Relaxed structures: NiFe

A uniaxial stress strained NiFe along [110]. Positive strain is tensile. The atoms and the rest of the lattice relaxed, so that the only stress is the imposed one.

NiFe (P4/mmm), spin-polarized, relaxed in vdW-DF2 (SIESTA):
{"group": "P4/mmm", "cell": {"a": 2.59, "c": 3.665}, "sites": [["Fe", "1a", 0, 0, 0], ["Ni", "1d", 0.5, 0.5, 0.5]]}

NiFe (P4/mmm), +0.75% uniaxial strain along [110], spin-polarized, relaxed in PBEsol (our DFT code):
{"group": "Cmmm", "cell": {"a": 3.476, "b": 3.516, "c": 3.528}, "sites": [["Fe", "2a", 0, 0, 0], ["Ni", "2c", 0, 0.5, 0.5]]}

NiFe (P4/mmm), +0.75% uniaxial strain along [110], spin-polarized, relaxed in r2SCAN (our DFT code):
{"group": "Cmmm", "cell": {"a": 3.537, "b": 3.58, "c": 3.531}, "sites": [["Fe", "2a", 0, 0, 0], ["Ni", "2c", 0, 0.5, 0.5]]}

NiFe (P4/mmm), +1.5% uniaxial strain along [110], spin-polarized, relaxed in PBEsol (our DFT code):
{"group": "Cmmm", "cell": {"a": 3.462, "b": 3.543, "c": 3.524}, "sites": [["Fe", "2a", 0, 0, 0], ["Ni", "2c", 0, 0.5, 0.5]]}

NiFe (P4/mmm), +1.5% uniaxial strain along [110], spin-polarized, relaxed in r2SCAN (our DFT code):
{"group": "Cmmm", "cell": {"a": 3.52, "b": 3.607, "c": 3.527}, "sites": [["Fe", "2a", 0, 0, 0], ["Ni", "2c", 0, 0.5, 0.5]]}

NiFe (P4/mmm), +2.25% uniaxial strain along [110], spin-polarized, relaxed in PBEsol (our DFT code):
{"group": "Cmmm", "cell": {"a": 3.448, "b": 3.569, "c": 3.52}, "sites": [["Fe", "2a", 0, 0, 0], ["Ni", "2c", 0, 0.5, 0.5]]}

NiFe (P4/mmm), +2.25% uniaxial strain along [110], spin-polarized, relaxed in LDA (VASP):
{"group": "Cmmm", "cell": {"a": 3.387, "b": 3.502, "c": 3.501}, "sites": [["Fe", "2a", 0, 0, 0], ["Ni", "2c", 0, 0.5, 0.5]]}

NiFe (P4/mmm), +2.25% uniaxial strain along [110], spin-polarized, relaxed in r2SCAN (our DFT code):
{"group": "Cmmm", "cell": {"a": 3.502, "b": 3.633, "c": 3.524}, "sites": [["Fe", "2a", 0, 0, 0], ["Ni", "2c", 0, 0.5, 0.5]]}

NiFe (P4/mmm), +2.25% uniaxial strain along [110], spin-polarized, relaxed in vdW-DF2 (SIESTA):
{"group": "Cmmm", "cell": {"a": 3.593, "b": 3.745, "c": 3.653}, "sites": [["Fe", "2a", 0, 0, 0], ["Ni", "2c", 0, 0.5, 0.5]]}

NiFe (P4/mmm), +2.25% uniaxial strain along [110], other dimensions held, spin-polarized, relaxed in PBEsol (our DFT code):
{"group": "Cmmm", "cell": {"a": 3.49, "b": 3.569, "c": 3.533}, "sites": [["Fe", "2a", 0, 0, 0], ["Ni", "2c", 0, 0.5, 0.5]]}

NiFe (P4/mmm), +2.25% uniaxial strain along [110], other dimensions held, spin-polarized, relaxed in r2SCAN (our DFT code):
{"group": "Cmmm", "cell": {"a": 3.554, "b": 3.633, "c": 3.535}, "sites": [["Fe", "2a", 0, 0, 0], ["Ni", "2c", 0, 0.5, 0.5]]}
